Computed properties of BaPbH4 (P-6m2)

This crystal was modelled from SrPbH4 (P-6m2; itself made from SrH2 by substitution) by replacing Sr by Ba.

Method
Structure relaxed by LDA in the program VASP. Relaxed separately: the machine-learned potential PET-OMat-S.

Computing times, on virtual CPUs of a shared server
Method | k-points | One run
LDA (VASP) | 12×12×8 | 86 s on 1 CPU
LAK (VASP) | 12×12×8 | 5.2 min on 1 CPU
PET-OMat-S | n/a | under 1 s on 1 CPU
One run is the wall time to compute the 6-atom cell from scratch, at fixed geometry with those k-points, plus any analysis of its bands, orbitals and charges, which differs between methods.

A machine-learned potential finds that this structure, once disturbed, distorts and gains at least 119 meV per atom. The density of states is a broadened average over interpolated bands, and can be 20% or more from the value at the Fermi level itself.

Structure
Hexagonal, P-6m2 (No. 187), with a = 4.142 Å, c = 5.478 Å
H 1e (2/3, 1/3, 0), 1d (1/3, 2/3, 1/2), 2g (0, 0, 0.233)
Ba 1f (2/3, 1/3, 1/2)
Pb 1c (1/3, 2/3, 0)

Properties
Formation energy (eV/atom): LDA gives −0.122, PET-OMat-S gives 0.019
Volume per atom (Å³): LDA gives 13.56, PET-OMat-S gives 14.94
Density of states at E_F (states/eV per atom): LDA gives 0.05

It has no band gap in LDA, and the states at the Fermi level are mainly H s and Pb p.

Stability
At 0 K, PET-OMat-S finds it unstable, with imaginary vibration at the zone centre (down to 501i cm⁻¹).